Relaxed structures: Sc2RuBi

In Sc2RuBi, one Sc atom in 16 was replaced by Mn, Zr or Hf. All runs used one cell of 32 atoms, in which the atoms and the lattice relaxed.

Sc2RuBi (P4/mmm), relaxed in r2SCAN:
{"group": "P4/mmm", "cell": {"a": 3.267, "c": 7.921}, "sites": [["Bi", "1d", 0.5, 0.5, 0.5], ["Ru", "1c", 0.5, 0.5, 0], ["Sc", "2g", 0, 0, 0.1935]]}

Mn substituting for Sc in Sc2RuBi (P4/mmm), 1 in 16, spin-polarized, relaxed in r2SCAN:
{"group": "I4mm", "cell": {"a": 9.206, "c": 15.936}, "sites": [["Bi", "8d", 0, 0.2487, 0.2498], ["Bi", "8d", 0, 0.251, 0.7501], ["Mn", "2a", 0, 0, 0.0857], ["Ru", "8d", 0, 0.2504, 0.5021], ["Ru", "8d", 0, 0.2518, 0.9983], ["Sc", "2a", 0, 0, 0.4076], ["Sc", "2a", 0, 0, 0.5988], ["Sc", "2a", 0, 0, 0.9039], ["Sc", "4b", 0, 0.5, 0.0953], ["Sc", "4b", 0, 0.5, 0.4031], ["Sc", "8c", 0.2421, 0.2421, 0.097], ["Sc", "8c", 0.2484, 0.2484, 0.4045]]}

Mn substituting for Sc in Sc2RuBi (P4/mmm), 1 in 16, spin-polarized, relaxed in PBEsol:
{"group": "I4mm", "cell": {"a": 9.117, "c": 15.716}, "sites": [["Bi", "8d", 0, 0.248, 0.2488], ["Bi", "8d", 0, 0.2512, 0.7499], ["Mn", "2a", 0, 0, 0.0866], ["Ru", "8d", 0, 0.2503, 0.9991], ["Ru", "8d", 0, 0.2508, 0.502], ["Sc", "2a", 0, 0, 0.4064], ["Sc", "2a", 0, 0, 0.5994], ["Sc", "2a", 0, 0, 0.9033], ["Sc", "4b", 0, 0.5, 0.0964], ["Sc", "4b", 0, 0.5, 0.4027], ["Sc", "8c", 0.2422, 0.2422, 0.098], ["Sc", "8c", 0.2487, 0.2487, 0.4036]]}

Zr substituting for Sc in Sc2RuBi (P4/mmm), 1 in 16, relaxed in r2SCAN:
{"group": "I4mm", "cell": {"a": 9.235, "c": 15.874}, "sites": [["Bi", "8d", 0, 0.2497, 0.2498], ["Bi", "8d", 0, 0.2505, 0.7498], ["Ru", "8d", 0, 0.2472, 0.0006], ["Ru", "8d", 0, 0.2506, 0.5], ["Sc", "2a", 0, 0, 0.4032], ["Sc", "2a", 0, 0, 0.5968], ["Sc", "2a", 0, 0, 0.9001], ["Sc", "4b", 0, 0.5, 0.0974], ["Sc", "4b", 0, 0.5, 0.4034], ["Sc", "8c", 0.2488, 0.2488, 0.5975], ["Sc", "8c", 0.2497, 0.2497, 0.403], ["Zr", "2a", 0, 0, 0.0954]]}

Zr substituting for Sc in Sc2RuBi (P4/mmm), 1 in 16, relaxed in PBEsol:
{"group": "I4mm", "cell": {"a": 9.143, "c": 15.721}, "sites": [["Bi", "8d", 0, 0.2497, 0.2498], ["Bi", "8d", 0, 0.2504, 0.7498], ["Ru", "8d", 0, 0.2476, 0.0005], ["Ru", "8d", 0, 0.2505, 0.5], ["Sc", "2a", 0, 0, 0.4029], ["Sc", "2a", 0, 0, 0.5973], ["Sc", "2a", 0, 0, 0.9001], ["Sc", "4b", 0, 0.5, 0.0977], ["Sc", "4b", 0, 0.5, 0.403], ["Sc", "8c", 0.2489, 0.2489, 0.5979], ["Sc", "8c", 0.2497, 0.2497, 0.4027], ["Zr", "2a", 0, 0, 0.0962]]}

Hf substituting for Sc in Sc2RuBi (P4/mmm), 1 in 16, relaxed in r2SCAN:
{"group": "I4mm", "cell": {"a": 9.231, "c": 15.872}, "sites": [["Bi", "8d", 0, 0.249, 0.2494], ["Bi", "8d", 0, 0.2508, 0.7498], ["Hf", "2a", 0, 0, 0.0931], ["Ru", "8d", 0, 0.2466, 0.0009], ["Ru", "8d", 0, 0.2508, 0.5002], ["Sc", "2a", 0, 0, 0.4034], ["Sc", "2a", 0, 0, 0.5971], ["Sc", "2a", 0, 0, 0.8997], ["Sc", "4b", 0, 0.5, 0.0976], ["Sc", "4b", 0, 0.5, 0.4035], ["Sc", "8c", 0.2493, 0.2493, 0.5977], ["Sc", "8c", 0.2496, 0.2496, 0.4031]]}

Hf substituting for Sc in Sc2RuBi (P4/mmm), 1 in 16, relaxed in PBEsol:
{"group": "I4mm", "cell": {"a": 9.14, "c": 15.723}, "sites": [["Bi", "8d", 0, 0.2492, 0.2495], ["Bi", "8d", 0, 0.2506, 0.7498], ["Hf", "2a", 0, 0, 0.0941], ["Ru", "8d", 0, 0.2471, 0.0008], ["Ru", "8d", 0, 0.2507, 0.5001], ["Sc", "2a", 0, 0, 0.403], ["Sc", "2a", 0, 0, 0.5974], ["Sc", "2a", 0, 0, 0.8998], ["Sc", "4b", 0, 0.5, 0.0978], ["Sc", "4b", 0, 0.5, 0.403], ["Sc", "8c", 0.2493, 0.2493, 0.5981], ["Sc", "8c", 0.2496, 0.2496, 0.4027]]}
